Relaxed structures: Al2AsPO8

In Al2AsPO8, every P atom was replaced by N or Sb. Each began in the structure of Al2AsPO8, and the atoms and the lattice relaxed within its symmetry.

Al2AsSbO8 (P222), held on the lattice of Al2AsPO8, relaxed in PBE+D3(BJ) (VASP):
{"group": "P222", "cell": {"a": 4.802, "b": 5.053, "c": 7.238}, "sites": [["Al", "1a", 0, 0, 0], ["Al", "1g", 0, 0.5, 0.5], ["As", "1d", 0, 0, 0.5], ["O", "4u", 0.1985, 0.2397, 0.3869], ["O", "4u", 0.2303, 0.2053, 0.8736], ["Sb", "1b", 0.5, 0, 0]]}
